Relaxed structures: InGaZnO4

In InGaZnO4, a fraction x of the In atoms was replaced by Al. Every composition used one cell of 14 atoms with 2 of these sites, and the atoms and the lattice relaxed.

InGaZnO4 (Imma), relaxed in PBEsol (VASP):
{"group": "Imma", "cell": {"a": 6.048, "b": 6.187, "c": 8.656}, "sites": [["Ga", "4c", 0.25, 0.25, 0.25], ["In", "4a", 0, 0, 0], ["O", "8h", 0, 0.0272, 0.2497], ["O", "8i", 0.2441, 0.25, 0.0195], ["Zn", "4e", 0, 0.25, 0.6229]]}

InGaZnO4 (Imma), relaxed in PBE+U (our DFT code):
{"group": "Imma", "cell": {"a": 6.128, "b": 6.272, "c": 8.759}, "sites": [["Ga", "4c", 0.25, 0.25, 0.25], ["In", "4b", 0, 0, 0.5], ["O", "8h", 0, 0.0284, 0.251], ["O", "8i", 0.2423, 0.25, 0.4803], ["Zn", "4e", 0, 0.25, 0.8781]]}

InGaZnO4 (Imma), relaxed in PBE (SIESTA):
{"group": "Imma", "cell": {"a": 6.156, "b": 6.297, "c": 8.793}, "sites": [["Ga", "4c", 0.25, 0.25, 0.25], ["In", "4b", 0, 0, 0.5], ["O", "8h", 0, 0.0276, 0.2504], ["O", "8i", 0.2433, 0.25, 0.4808], ["Zn", "4e", 0, 0.25, 0.8782]]}

AlInGa2Zn2O8 (C2/m), relaxed in PBE+U (our DFT code):
{"group": "C2/m", "cell": {"a": 10.336, "b": 6.001, "c": 6.099, "beta": 124.42}, "sites": [["Al", "2c", 0, 0, 0.5], ["Ga", "4f", 0.25, 0.25, 0.5], ["In", "2a", 0, 0, 0], ["O", "4i", 0.2341, 0, 0.7158], ["O", "4i", 0.2498, 0, 0.2824], ["O", "8j", 0.0136, 0.228, 0.2859], ["Zn", "4i", 0.123, 0.5, 0.8706]]}

AlInGa2Zn2O8 (C2/m), relaxed in r2SCAN+D4 (our DFT code):
{"group": "C2/m", "cell": {"a": 10.152, "b": 5.895, "c": 6.004, "beta": 124.38}, "sites": [["Al", "2c", 0, 0, 0.5], ["Ga", "4f", 0.25, 0.25, 0.5], ["In", "2a", 0, 0, 0], ["O", "4i", 0.2351, 0, 0.7172], ["O", "4i", 0.2492, 0.5, 0.7173], ["O", "8j", 0.0135, 0.2293, 0.2858], ["Zn", "4i", 0.1235, 0.5, 0.8728]]}

AlInGa2Zn2O8 (C2/m), relaxed in PBE (SIESTA):
{"group": "C2/m", "cell": {"a": 10.369, "b": 6.02, "c": 6.117, "beta": 124.42}, "sites": [["Al", "2c", 0, 0, 0.5], ["Ga", "4f", 0.25, 0.25, 0.5], ["In", "2a", 0, 0, 0], ["O", "4i", 0.2342, 0, 0.7171], ["O", "4i", 0.2496, 0.5, 0.7177], ["O", "8j", 0.0131, 0.2288, 0.286], ["Zn", "4i", 0.123, 0.5, 0.8703]]}

AlGaZnO4 (Imma), relaxed in PBEsol (VASP):
{"group": "Imma", "cell": {"a": 5.774, "b": 5.849, "c": 8.243}, "sites": [["Al", "4c", 0.25, 0.25, 0.25], ["Ga", "4b", 0, 0, 0.5], ["O", "8h", 0, 0.0308, 0.2583], ["O", "8i", 0.2304, 0.25, 0.4824], ["Zn", "4e", 0, 0.25, 0.8732]]}

AlGaZnO4 (Imma), relaxed in PBE+U (our DFT code):
{"group": "Imma", "cell": {"a": 5.839, "b": 5.917, "c": 8.336}, "sites": [["Al", "4c", 0.25, 0.25, 0.25], ["Ga", "4b", 0, 0, 0.5], ["O", "8h", 0, 0.0318, 0.2585], ["O", "8i", 0.2296, 0.25, 0.4816], ["Zn", "4e", 0, 0.25, 0.8738]]}

AlGaZnO4 (Imma), relaxed in r2SCAN+D4 (our DFT code):
{"group": "Imma", "cell": {"a": 5.744, "b": 5.819, "c": 8.197}, "sites": [["Al", "4c", 0.25, 0.25, 0.25], ["Ga", "4b", 0, 0, 0.5], ["O", "8h", 0, 0.0307, 0.2585], ["O", "8i", 0.23, 0.25, 0.4825], ["Zn", "4e", 0, 0.25, 0.8734]]}

AlGaZnO4 (Imma), relaxed in PBE (SIESTA):
{"group": "Imma", "cell": {"a": 5.847, "b": 5.928, "c": 8.358}, "sites": [["Al", "4c", 0.25, 0.25, 0.25], ["Ga", "4b", 0, 0, 0.5], ["O", "8h", 0, 0.0314, 0.2579], ["O", "8i", 0.2307, 0.25, 0.4817], ["Zn", "4e", 0, 0.25, 0.8736]]}
